Tetragonal Hf4NiGa from first principles

This crystal was built from Hf4FeGa (P4/mcc) by replacing Fe by Ni.

Method
We optimised the atoms and lattice with plane-wave r2SCAN in our DFT code, keeping the symmetry. We then ran the hybrid HISS+SOC (our DFT code) on the result. For comparison we relaxed it with the hybrid HSE06 (our DFT code) and PBEsol (our DFT code).

Computing times, on virtual CPUs of a shared AMD EPYC server
Method | k-points | One run
r2SCAN (our DFT code) | 5×5×6 | 81 s on 1 CPU
r2SCAN (VASP) | 5×5×6 | not given
PBEsol (our DFT code) | 5×5×6 | 66 s on 1 CPU
r2SCAN (our DFT code, second run) | 5×5×6 | 53 s on 1 CPU
HISS+SOC (our DFT code) | 5×5×6 | 5.3 min on 16 CPUs
HSE06 (our DFT code) | 5×5×6 | 88 s on 12 CPUs
One run is the wall time to compute the 12-atom cell from scratch, at fixed geometry with those k-points, plus any analysis of its bands, orbitals and charges, which differs between methods.

The properties listed below are for a state with no moment on Ni. HSE06 tends to make a metal's bands too wide and its moments too large, so a GGA is often nearer to measurement. HISS+SOC tends to make a metal's bands too wide and its moments too large, so a GGA is often nearer to measurement. HISS is a doubly range-separated hybrid on PBE, with exact exchange only at middle range. The density of states is a broadened average over interpolated bands, and can be 20% or more from the value at the Fermi level itself.

Properties
Property | r2SCAN | HSE06 | PBEsol | HISS+SOC
Formation energy (eV/atom) | −0.376 | −0.338 | −0.376 | n/a
Volume per atom (Å³) | 18.72 | 18.97 | 18.26 | n/a
Density of states within 0.4 eV of E_F (states/eV per atom) | 1.05 | 0.83 | 1.13 | 0.76
Highest phonon at Γ (cm⁻¹) | n/a | n/a | 248 | n/a

It has no band gap in r2SCAN, and the states at the Fermi level are mainly Hf d. It has none in HISS+SOC or HSE06 either.

Stability
At 0 K, PBEsol finds no imaginary vibration at the zone centre.

Structure
The crystal is tetragonal (P4/mcc). Its primitive cell in fractional coordinates:
a, b, c = 6.543, 6.543, 5.249 Å; α, β, γ = 90°, 90°, 90°
Ni 0 0 0.25
Ni 0 0 0.75
Ga 0.5 0.5 0.25
Ga 0.5 0.5 0.75
Hf 0.1508 0.332 0
Hf 0.8492 0.668 0
Hf 0.668 0.1508 0
Hf 0.332 0.8492 0
Hf 0.1508 0.668 0.5
Hf 0.8492 0.332 0.5
Hf 0.668 0.8492 0.5
Hf 0.332 0.1508 0.5